Relaxed structures from a DFT study of 2H-WS2 (P63/mmc) with V on 4.17% of the W sites (7.7×10²⁰ cm⁻³); bulk layered crystal, periodic array of neutral dopants, at the undoped r2SCAN+rVV10 lattice

They can include metastable forms, forms that only their symmetry keeps from distorting, and reference structures, such as a clean host or a free molecule. Many lattices were held, and may come from another functional.

A doped cell (48 S, 1 V and 23 W atoms), relaxed in r2SCAN+rVV10 on the undoped crystal's lattice:
72
Lattice="0 -10.9829 0 -9.5115 -5.4914 0 0 0 -12.4942" pbc="T T T"
S -9.509 -12.809 -10.933
S -6.337 -12.814 -10.934
S -7.956 -10.052 -10.902
S -4.754 -10.073 -10.933
S -1.58 -10.07 -10.933
S -9.509 -7.363 -10.902
S -6.344 -7.328 -10.932
S -3.169 -7.322 -10.934
S -7.926 -4.579 -10.933
S -4.751 -4.581 -10.933
S -1.55 -4.56 -10.902
S -3.162 -1.837 -10.932
W -9.509 -14.641 -9.371
W -7.921 -11.897 -9.371
W -4.748 -11.903 -9.371
V -9.509 -9.155 -9.372
W -6.341 -9.159 -9.371
W -3.168 -9.155 -9.371
W -7.928 -6.41 -9.371
W -4.757 -6.412 -9.371
W -1.584 -6.406 -9.371
W -6.338 -3.664 -9.371
W -3.165 -3.667 -9.371
W -1.578 -0.918 -9.371
S -9.509 -12.809 -7.81
S -6.337 -12.814 -7.809
S -7.957 -10.051 -7.841
S -4.754 -10.073 -7.809
S -1.58 -10.07 -7.809
S -9.509 -7.363 -7.841
S -6.344 -7.328 -7.81
S -3.169 -7.323 -7.809
S -7.926 -4.579 -7.809
S -4.751 -4.581 -7.809
S -1.549 -4.56 -7.841
S -3.162 -1.837 -7.81
S -6.343 -14.642 -4.688
S -7.929 -11.895 -4.689
S -4.758 -11.896 -4.688
S -1.587 -11.897 -4.689
S -6.344 -9.151 -4.689
S -3.173 -9.15 -4.688
S -0.002 -9.15 -4.688
S -7.929 -6.405 -4.689
S -4.758 -6.405 -4.688
S -1.587 -6.403 -4.689
S -3.172 -3.659 -4.689
S -0.002 -3.659 -4.689
W -7.929 -15.557 -3.123
W -6.344 -12.811 -3.123
W -3.172 -12.812 -3.123
W -7.929 -10.065 -3.123
W -4.759 -10.065 -3.123
W -1.588 -10.066 -3.123
W -6.344 -7.32 -3.123
W -3.172 -7.319 -3.123
W -0.002 -7.319 -3.123
W -4.758 -4.574 -3.123
W -1.587 -4.574 -3.123
W -0.002 -1.829 -3.123
S -6.343 -14.642 -1.558
S -7.929 -11.895 -1.557
S -4.758 -11.896 -1.558
S -1.587 -11.897 -1.557
S -6.344 -9.151 -1.557
S -3.173 -9.15 -1.558
S -0.002 -9.15 -1.558
S -7.929 -6.405 -1.557
S -4.758 -6.404 -1.558
S -1.587 -6.403 -1.557
S -3.172 -3.659 -1.557
S -0.002 -3.659 -1.557
